Crystal record: PdMoO4 (P2/c)

PdMoO4 was derived from NiMoO4 (P2/c) by replacing Ni by Pd.

How was it computed?
Structure relaxed by r2SCAN in the program VASP. Relaxed separately: PBEsol (VASP) and the machine-learned potential PET-OMat-S.

Computing times, on virtual CPUs of a shared Intel Xeon server
Method | k-points | One run
r2SCAN (VASP) | 7×5×6 | not given
PBEsol (VASP) | 7×5×6 | not given
MS2 (GPAW) | 7×5×6 | 6.9 min on 8 CPUs
mTASK (VASP) | 7×5×6 | not given
HSE06 (VASP) | 4×3×4 | not given
PET-OMat-S | n/a | under 1 s on 1 CPU
PBEsol+DMFT (w2dynamics) | 8×8×6 | not given
One run is the wall time to compute the 12-atom cell from scratch, at fixed geometry with those k-points, plus any analysis of its bands, orbitals and charges, which differs between methods. DMFT's k-points and times are for primitive cells, which can have fewer atoms, and one run covers its bands and all the iterations of its loop.

Optical values are for the mean permittivity over polarisations, from direct transitions, broadened by 0.1 eV or more, and lack excitons, local fields and phonons. They have a k-mesh of their own (10×8×8), which can leave them a few per cent off. Free electrons have Gaussian fillings of 0.2 eV here, and an assumed damping of 0.1 eV. In tests on known metals, the reflectance of orange or red light was typically 5 points off, but up to 30 in coloured ones such as copper and gold. In tests on known crystals, the index and extinction at 193 nm were typically 0.1 off, and at times 0.6. The density of states is a broadened average over interpolated bands, and can be 20% or more from the value at the Fermi level itself.

What does the calculation predict?
Property | Method and value
Formation energy (eV/atom) | r2SCAN gives −1.486, PBEsol gives −1.403
Volume per atom (Å³) | r2SCAN gives 11.47, PBEsol gives 11.14, PET-OMat-S gives 11.89
Reflectance at 589 nm (%) | r2SCAN gives 38.5, PBEsol gives 42.4
Refractive index at 589 nm | r2SCAN gives 2.61, PBEsol gives 2.42
Extinction coefficient at 193 nm | r2SCAN gives 1.20, PBEsol gives 1.21
Bulk modulus (GPa) | PET-OMat-S gives 114
Density of states within 0.4 eV of E_F (states/eV per atom) | r2SCAN gives 0.43, PBEsol gives 0.46

It has no band gap in r2SCAN, and the states at the Fermi level are mainly Pd d and O p. Dynamical mean-field theory (PBEsol+DMFT in w2dynamics; U = 3.7 eV and J = 0.53 eV on Mo d; U = 5.2 eV and J = 0.7 eV on Pd d; a static U of 8 eV on O p) describes the paramagnet at 600 K. Such results depend on U and J, and a gap is typically 0.6 eV off. The paramagnet is an insulator, whose states are 64% Pd and Mo d just below the gap and 81% just above. It has a gap of about 0.3 eV and unscreened d moments of up to 1.4 μB.

What is known of its stability?
At 0 K, PET-OMat-S finds no imaginary vibration in a supercell of 48 atoms.

Where are the atoms?
The crystal is monoclinic (P2/c). Its primitive cell in POSCAR format:
PdMoO4
1.0
4.7013 0 0.0982
0 5.915 0
0.0399 0 4.9518
O Pd Mo
8 2 2
Direct
0.2447 0.1372 0.4094
0.7553 0.8628 0.5906
0.7553 0.1372 0.0906
0.2447 0.8628 0.9094
0.2831 0.3983 0.9404
0.7169 0.6017 0.0596
0.7169 0.3983 0.5596
0.2831 0.6017 0.4404
0 0.1593 0.75
0 0.8407 0.25
0.5 0.6694 0.75
0.5 0.3306 0.25